Monoclinic Y2ScIn3AlGaN8 from first principles

This crystal was derived from Y3In3Al2N8 (Cm; itself made from Y3ScN4 by substitution) by replacing 50% of the Al by Ga in an ordered pattern, then replacing 33.3% of the Y by Sc in an ordered pattern.

Structure relaxed by LDA in the program VASP. Also run on that structure: r2SCAN (GPAW). Relaxed separately: the machine-learned potential PET-OMAD-S.

Computing times, on virtual CPUs of a shared server
Method | k-points | One run
LDA (VASP) | 8×5×8 | not given
r2SCAN (GPAW) | 8×5×8 | 81 min on 8 CPUs
PET-OMAD-S | n/a | under 1 s on 1 CPU
One run is the wall time to compute the 16-atom cell from scratch, at fixed geometry with those k-points, plus any analysis of its bands, orbitals and charges, which differs between methods.

Property | LDA | PET-OMAD-S | r2SCAN
Band gap (eV) | 1.22 | n/a | 1.75
Formation energy (eV/atom) | −0.961 | −0.763 | n/a
Volume per atom (Å³) | 11.65 | 11.90 | n/a
Bulk modulus (GPa) | n/a | 178 | n/a

In LDA the gap is nearly direct; the valence edge is mainly N p.

At 0 K, PET-OMAD-S finds no imaginary vibration in a supercell of 32 atoms.

Monoclinic, Cm (No. 8), with a = 20.842 Å, b = 3.223 Å, c = 5.573 Å, β = 95.2°
N 2a (0.5526, 0, 0.190), 2a (0.1827, 0, 0.060), 2a (0.9442, 0, 0.315), 2a (0.3165, 0, 0.430), 2a (0.0525, 0, 0.677), 2a (0.6847, 0, 0.564), 2a (0.4457, 0, 0.808), 2a (0.8192, 0, 0.952)
Ga 2a (0.9995, 0, 0.000)
Al 2a (0.4989, 0, 0.502)
Sc 2a (0.3842, 0, 0.129)
Y 2a (0.7503, 0, 0.249), 2a (0.2510, 0, 0.752)
In 2a (0.1202, 0, 0.374), 2a (0.8789, 0, 0.626), 2a (0.6189, 0, 0.873)